Relaxed structures: C2H12B2N2

Hydrostatic pressure was applied to C2H12B2N2. The atoms and the lattice relaxed at each pressure.

C2H12B2N2 (P21/c), relaxed in HSE06+D3 (VASP) (doubtful: two programs disagree under rVV10):
{"group": "P2_1/c", "cell": {"a": 4.483, "b": 6.693, "c": 9.674, "beta": 116.6}, "sites": [["B", "4e", 0.4369, 0.5458, 0.8354], ["C", "4e", 0.45, 0.7174, 0.9547], ["H", "4e", 0.0918, 0.1485, 0.3669], ["H", "4e", 0.205, 0.7488, 0.9487], ["H", "4e", 0.2372, 0.5847, 0.7028], ["H", "4e", 0.2864, 0.0193, 0.6579], ["H", "4e", 0.3304, 0.2294, 0.8094], ["H", "4e", 0.4577, 0.1423, 0.0693], ["N", "4e", 0.3313, 0.1597, 0.3818]]}

C2H12B2N2 (P21/c), relaxed in LDA (VASP):
{"group": "P2_1/c", "cell": {"a": 4.352, "b": 6.5, "c": 9.296, "beta": 117.47}, "sites": [["B", "4e", 0.4347, 0.5465, 0.8301], ["C", "4e", 0.4517, 0.7225, 0.9539], ["H", "4e", 0.0697, 0.1512, 0.3571], ["H", "4e", 0.194, 0.7437, 0.4456], ["H", "4e", 0.2312, 0.5893, 0.6885], ["H", "4e", 0.2738, 0.0177, 0.6594], ["H", "4e", 0.3231, 0.2205, 0.7984], ["H", "4e", 0.4511, 0.1312, 0.0708], ["N", "4e", 0.3234, 0.1627, 0.3752]]}

C2H12B2N2 (P21/c), at 2 GPa, relaxed in HSE06+D3 (VASP) (doubtful: two programs disagree under rVV10):
{"group": "P2_1/c", "cell": {"a": 4.342, "b": 6.485, "c": 9.392, "beta": 117.27}, "sites": [["B", "4e", 0.2305, 0.5438, 0.8308], ["C", "4e", 0.4573, 0.7234, 0.9508], ["H", "4e", 0.0362, 0.0172, 0.6579], ["H", "4e", 0.1585, 0.5798, 0.692], ["H", "4e", 0.2889, 0.218, 0.806], ["H", "4e", 0.3039, 0.2429, 0.0567], ["H", "4e", 0.3106, 0.6332, 0.4255], ["H", "4e", 0.3499, 0.6552, 0.1367], ["N", "4e", 0.4344, 0.1662, 0.3797]]}

C2H12B2N2 (P21/c), at 2 GPa, relaxed in rVV10 (our DFT code) (doubtful: two programs disagree under rVV10):
{"group": "P2_1/c", "cell": {"a": 4.36, "b": 6.505, "c": 9.384, "beta": 116.88}, "sites": [["B", "4e", 0.2293, 0.5449, 0.8294], ["C", "4e", 0.4541, 0.7255, 0.9493], ["H", "4e", 0.0361, 0.0164, 0.6584], ["H", "4e", 0.1577, 0.5799, 0.69], ["H", "4e", 0.2951, 0.2163, 0.8048], ["H", "4e", 0.3061, 0.2394, 0.0578], ["H", "4e", 0.3072, 0.6307, 0.4257], ["H", "4e", 0.3448, 0.654, 0.1371], ["N", "4e", 0.4372, 0.1663, 0.3789]]}

C2H12B2N2 (P21/c), at 2 GPa, relaxed in r2SCAN+D3(BJ) (our DFT code) (doubtful: two programs disagree under rVV10):
{"group": "P2_1/c", "cell": {"a": 4.361, "b": 6.483, "c": 9.248, "beta": 117.03}, "sites": [["B", "4e", 0.2294, 0.5439, 0.8286], ["C", "4e", 0.4568, 0.724, 0.9489], ["H", "4e", 0.0317, 0.0164, 0.6563], ["H", "4e", 0.1532, 0.579, 0.6872], ["H", "4e", 0.2918, 0.2169, 0.8037], ["H", "4e", 0.3048, 0.2433, 0.0585], ["H", "4e", 0.3128, 0.6319, 0.4244], ["H", "4e", 0.35, 0.6552, 0.1385], ["N", "4e", 0.4345, 0.1664, 0.378]]}

C2H12B2N2 (P21/c), at 2 GPa, relaxed in LDA (VASP):
{"group": "P2_1/c", "cell": {"a": 4.262, "b": 6.339, "c": 9.004, "beta": 117.07}, "sites": [["B", "4e", 0.2245, 0.5446, 0.8269], ["C", "4e", 0.4548, 0.7276, 0.9503], ["H", "4e", 0.0447, 0.016, 0.6563], ["H", "4e", 0.1379, 0.5838, 0.6795], ["H", "4e", 0.2754, 0.2109, 0.7961], ["H", "4e", 0.3012, 0.2362, 0.0601], ["H", "4e", 0.303, 0.6239, 0.4248], ["H", "4e", 0.35, 0.6577, 0.1465], ["N", "4e", 0.4289, 0.1684, 0.3736]]}

C2H12B2N2 (P21/c), at 4 GPa, relaxed in HSE06+D3 (VASP):
{"group": "P2_1/c", "cell": {"a": 4.259, "b": 6.351, "c": 9.122, "beta": 116.66}, "sites": [["B", "4e", 0.2281, 0.5428, 0.8282], ["C", "4e", 0.4563, 0.7275, 0.9484], ["H", "4e", 0.0387, 0.0161, 0.6562], ["H", "4e", 0.1499, 0.5769, 0.685], ["H", "4e", 0.2883, 0.211, 0.8034], ["H", "4e", 0.3017, 0.2372, 0.0603], ["H", "4e", 0.3056, 0.6271, 0.4225], ["H", "4e", 0.3457, 0.6595, 0.1395], ["N", "4e", 0.435, 0.1703, 0.3781]]}

C2H12B2N2 (P21/c), at 4 GPa, relaxed in rVV10 (our DFT code):
{"group": "P2_1/c", "cell": {"a": 4.278, "b": 6.385, "c": 9.146, "beta": 116.32}, "sites": [["B", "4e", 0.2272, 0.5442, 0.8271], ["C", "4e", 0.4538, 0.7292, 0.9473], ["H", "4e", 0.0387, 0.016, 0.6566], ["H", "4e", 0.1501, 0.5773, 0.684], ["H", "4e", 0.2947, 0.2103, 0.8024], ["H", "4e", 0.3028, 0.2344, 0.0606], ["H", "4e", 0.3037, 0.6251, 0.4234], ["H", "4e", 0.3403, 0.6571, 0.1392], ["N", "4e", 0.4377, 0.1696, 0.3775]]}

C2H12B2N2 (P21/c), at 4 GPa, relaxed in r2SCAN+D3(BJ) (our DFT code):
{"group": "P2_1/c", "cell": {"a": 4.272, "b": 6.355, "c": 9.02, "beta": 116.48}, "sites": [["B", "4e", 0.2276, 0.5432, 0.8264], ["C", "4e", 0.4566, 0.728, 0.947], ["H", "4e", 0.0349, 0.0158, 0.6549], ["H", "4e", 0.1463, 0.5766, 0.6814], ["H", "4e", 0.2921, 0.2105, 0.8014], ["H", "4e", 0.3009, 0.2379, 0.061], ["H", "4e", 0.3088, 0.6259, 0.4219], ["H", "4e", 0.3444, 0.6586, 0.1403], ["N", "4e", 0.4357, 0.1701, 0.3767]]}

C2H12B2N2 (P21/c), at 4 GPa, relaxed in LDA (VASP):
{"group": "P2_1/c", "cell": {"a": 4.19, "b": 6.237, "c": 8.809, "beta": 116.43}, "sites": [["B", "4e", 0.224, 0.5437, 0.8251], ["C", "4e", 0.4552, 0.7308, 0.9483], ["H", "4e", 0.0452, 0.0155, 0.654], ["H", "4e", 0.133, 0.5807, 0.6746], ["H", "4e", 0.2765, 0.2051, 0.7945], ["H", "4e", 0.2971, 0.2318, 0.0626], ["H", "4e", 0.3, 0.619, 0.4221], ["H", "4e", 0.3444, 0.6613, 0.1477], ["N", "4e", 0.4305, 0.1718, 0.3729]]}

C2H12B2N2 (P21/c), at 6 GPa, relaxed in HSE06+D3 (VASP):
{"group": "P2_1/c", "cell": {"a": 4.192, "b": 6.262, "c": 8.924, "beta": 116.27}, "sites": [["B", "4e", 0.2266, 0.5424, 0.8262], ["C", "4e", 0.4565, 0.7303, 0.947], ["H", "4e", 0.0406, 0.016, 0.6548], ["H", "4e", 0.1435, 0.5753, 0.6798], ["H", "4e", 0.288, 0.2068, 0.8008], ["H", "4e", 0.2981, 0.2332, 0.062], ["H", "4e", 0.3029, 0.6228, 0.4207], ["H", "4e", 0.3416, 0.6617, 0.1413], ["N", "4e", 0.4355, 0.1726, 0.3767]]}

C2H12B2N2 (P21/c), at 6 GPa, relaxed in rVV10 (our DFT code):
{"group": "P2_1/c", "cell": {"a": 4.216, "b": 6.301, "c": 8.968, "beta": 115.98}, "sites": [["B", "4e", 0.2259, 0.544, 0.8253], ["C", "4e", 0.4543, 0.7318, 0.9462], ["H", "4e", 0.0402, 0.016, 0.6554], ["H", "4e", 0.1444, 0.5759, 0.6793], ["H", "4e", 0.2953, 0.2066, 0.7999], ["H", "4e", 0.2991, 0.2307, 0.0619], ["H", "4e", 0.3016, 0.6211, 0.422], ["H", "4e", 0.3359, 0.6585, 0.1405], ["N", "4e", 0.4384, 0.1716, 0.3763]]}

C2H12B2N2 (P21/c), at 6 GPa, relaxed in r2SCAN+D3(BJ) (our DFT code):
{"group": "P2_1/c", "cell": {"a": 4.204, "b": 6.266, "c": 8.856, "beta": 116.12}, "sites": [["B", "4e", 0.2262, 0.543, 0.8247], ["C", "4e", 0.4569, 0.7308, 0.9459], ["H", "4e", 0.0371, 0.0158, 0.6537], ["H", "4e", 0.1409, 0.5753, 0.6772], ["H", "4e", 0.2923, 0.2064, 0.7993], ["H", "4e", 0.2969, 0.2339, 0.0622], ["H", "4e", 0.3061, 0.6216, 0.4204], ["H", "4e", 0.3397, 0.6605, 0.1415], ["N", "4e", 0.4365, 0.1723, 0.3756]]}

C2H12B2N2 (P21/c), at 6 GPa, relaxed in LDA (VASP):
{"group": "P2_1/c", "cell": {"a": 4.132, "b": 6.162, "c": 8.662, "beta": 116.03}, "sites": [["B", "4e", 0.2233, 0.5434, 0.8238], ["C", "4e", 0.4557, 0.7332, 0.9472], ["H", "4e", 0.0459, 0.0154, 0.652], ["H", "4e", 0.1284, 0.5791, 0.6708], ["H", "4e", 0.2772, 0.2015, 0.7927], ["H", "4e", 0.2934, 0.2282, 0.0637], ["H", "4e", 0.2977, 0.6153, 0.4208], ["H", "4e", 0.3398, 0.6631, 0.1488], ["N", "4e", 0.4316, 0.1738, 0.372]]}
